Relaxed structures: NiAgAl2

Films of NiAgAl2 with (11-20) faces were cut to different thicknesses. Each has the bulk's composition, and bare surfaces. Indices refer to the conventional cell of the ordered crystal (R-3m). The in-plane lattice was held at the bulk's, and all atoms relaxed.

NiAgAl2 (R-3m), relaxed in WC (SIESTA):
{"group": "R-3m", "cell": {"a": 2.815, "c": 25.039}, "sites": [["Ag", "3b", 0, 0, 0.5], ["Al", "6c", 0, 0, 0.2589], ["Ni", "3a", 0, 0, 0]]}

The (11-20) surface of NiAgAl2 (R-3m), 4.2 Å film, relaxed in PBEsol (Quantum ESPRESSO):
12
Lattice="8.4621 0.0011 0 -0.931 4.77 0 0 0 15.8065" pbc="T T F"
Ag 4.231 0.001 6.45
Al 1.634 1.158 6.482
Al 5.897 3.613 6.482
Ni -0.466 2.385 6.721
Ni 0 0 7.903
Al 6.278 1.169 7.903
Ag 3.766 2.386 7.903
Al 1.253 3.602 7.903
Ni -0.466 2.385 9.085
Al 1.634 1.158 9.325
Al 5.897 3.613 9.325
Ag 4.231 0.001 9.356

The (11-20) surface of NiAgAl2 (R-3m), 4.2 Å film, relaxed in WC (SIESTA):
12
Lattice="8.5029 0.004 0 -0.9339 4.7847 0 0 0 15.8065" pbc="T T F"
Ag 4.251 0.002 6.425
Al 1.633 1.165 6.446
Al 5.936 3.624 6.446
Ni -0.467 2.392 6.727
Ni 0 0 7.903
Al 6.309 1.164 7.903
Ag 3.785 2.394 7.903
Al 1.26 3.624 7.903
Ni -0.467 2.392 9.079
Ag 4.251 0.002 9.381
Al 1.633 1.165 9.361
Al 5.936 3.624 9.361

The (11-20) surface of NiAgAl2 (R-3m), 5.6 Å film, relaxed in PBEsol (Quantum ESPRESSO):
16
Lattice="8.4621 0.0011 0 -0.931 4.77 0 0 0 17.2098" pbc="T T F"
Ag 4.231 0.001 6.45
Al 1.628 1.181 6.538
Al 5.903 3.59 6.538
Ni -0.466 2.385 6.854
Al 6.264 1.153 7.826
Ag 3.766 2.386 7.771
Al 1.267 3.618 7.826
Ni 0 0 7.89
Ni -0.466 2.385 9.319
Ag 4.231 0.001 9.438
Al 1.733 1.233 9.384
Al 5.798 3.538 9.384
Ni 0 0 10.356
Al 6.369 1.205 10.672
Al 1.162 3.566 10.672
Ag 3.766 2.386 10.76

The (11-20) surface of NiAgAl2 (R-3m), 5.6 Å film, relaxed in WC (SIESTA):
16
Lattice="8.5029 0.004 0 -0.9339 4.7847 0 0 0 17.2098" pbc="T T F"
Ag 4.251 0.002 6.421
Al 1.631 1.192 6.501
Al 5.938 3.597 6.501
Ni -0.467 2.392 6.865
Al 6.299 1.149 7.835
Ag 3.785 2.394 7.776
Al 1.27 3.64 7.835
Ni 0 0 7.88
Ni -0.467 2.392 9.33
Ag 4.251 0.002 9.434
Al 1.737 1.247 9.374
Al 5.832 3.541 9.374
Ni 0 0 10.345
Al 6.405 1.204 10.709
Al 1.164 3.584 10.709
Ag 3.785 2.394 10.789

The (11-20) surface of NiAgAl2 (R-3m), 7.0 Å film, relaxed in PBEsol (Quantum ESPRESSO):
20
Lattice="8.4621 0.0011 0 -0.931 4.77 0 0 0 18.6131" pbc="T T F"
Ag 4.231 0.001 6.388
Al 1.609 1.163 6.466
Al 5.923 3.608 6.466
Ni -0.466 2.385 6.871
Ag 3.766 2.386 7.736
Al 6.264 1.158 7.844
Al 1.268 3.613 7.844
Ni 0 0 7.913
Ag 4.231 0.001 9.307
Al 1.668 1.187 9.307
Ni -0.466 2.385 9.307
Al 5.863 3.584 9.307
Ni 0 0 10.7
Al 6.264 1.158 10.769
Al 1.268 3.613 10.769
Ag 3.766 2.386 10.877
Ni -0.466 2.385 11.742
Al 1.609 1.163 12.147
Al 5.923 3.608 12.147
Ag 4.231 0.001 12.225

The (11-20) surface of NiAgAl2 (R-3m), 7.0 Å film, relaxed in WC (SIESTA):
20
Lattice="8.5029 0.004 0 -0.9339 4.7847 0 0 0 18.6131" pbc="T T F"
Ag 4.251 0.002 6.364
Al 1.61 1.17 6.434
Al 5.959 3.618 6.434
Ni -0.467 2.392 6.881
Ag 3.785 2.394 7.75
Al 6.296 1.156 7.846
Al 1.273 3.633 7.846
Ni 0 0 7.918
Ag 4.251 0.002 9.307
Al 1.675 1.197 9.307
Ni -0.467 2.392 9.307
Al 5.894 3.591 9.307
Ni 0 0 10.695
Al 6.296 1.156 10.767
Al 1.273 3.633 10.767
Ag 3.785 2.394 10.863
Ni -0.467 2.392 11.732
Ag 4.251 0.002 12.249
Al 1.61 1.17 12.179
Al 5.959 3.618 12.179

The (11-20) surface of NiAgAl2 (R-3m), 8.4 Å film, relaxed in PBEsol (Quantum ESPRESSO):
24
Lattice="8.4621 0.0011 0 -0.931 4.77 0 0 0 20.0163" pbc="T T F"
Ag 4.231 0.001 6.4
Al 1.606 1.168 6.511
Al 5.925 3.604 6.511
Ni -0.466 2.385 6.919
Ag 3.766 2.386 7.723
Al 6.263 1.155 7.861
Al 1.268 3.616 7.861
Ni 0 0 7.964
Ag 4.231 0.001 9.3
Al 1.675 1.2 9.32
Al 5.857 3.571 9.32
Ni -0.466 2.385 9.38
Ni 0 0 10.636
Al 6.322 1.186 10.696
Ag 3.766 2.386 10.716
Al 1.209 3.585 10.696
Ni -0.466 2.385 12.053
Al 1.733 1.231 12.155
Al 5.798 3.54 12.155
Ag 4.231 0.001 12.294
Ni 0 0 13.098
Al 6.39 1.219 13.505
Al 1.141 3.553 13.505
Ag 3.766 2.386 13.616

The (11-20) surface of NiAgAl2 (R-3m), 8.4 Å film, relaxed in WC (SIESTA):
24
Lattice="8.5029 0.004 0 -0.9339 4.7847 0 0 0 20.0163" pbc="T T F"
Ag 4.251 0.002 6.372
Al 1.611 1.177 6.475
Al 5.958 3.611 6.475
Ni -0.467 2.392 6.934
Ag 3.785 2.394 7.725
Al 6.295 1.152 7.864
Al 1.274 3.636 7.864
Ni 0 0 7.953
Ag 4.251 0.002 9.299
Al 1.682 1.21 9.312
Al 5.887 3.579 9.312
Ni -0.467 2.392 9.39
Ni 0 0 10.626
Al 6.354 1.186 10.705
Ag 3.785 2.394 10.717
Al 1.215 3.602 10.705
Ni -0.467 2.392 12.063
Al 1.741 1.244 12.153
Al 5.829 3.545 12.153
Ag 4.251 0.002 12.291
Ni 0 0 13.083
Al 6.425 1.219 13.541
Al 1.144 3.57 13.541
Ag 3.785 2.394 13.645
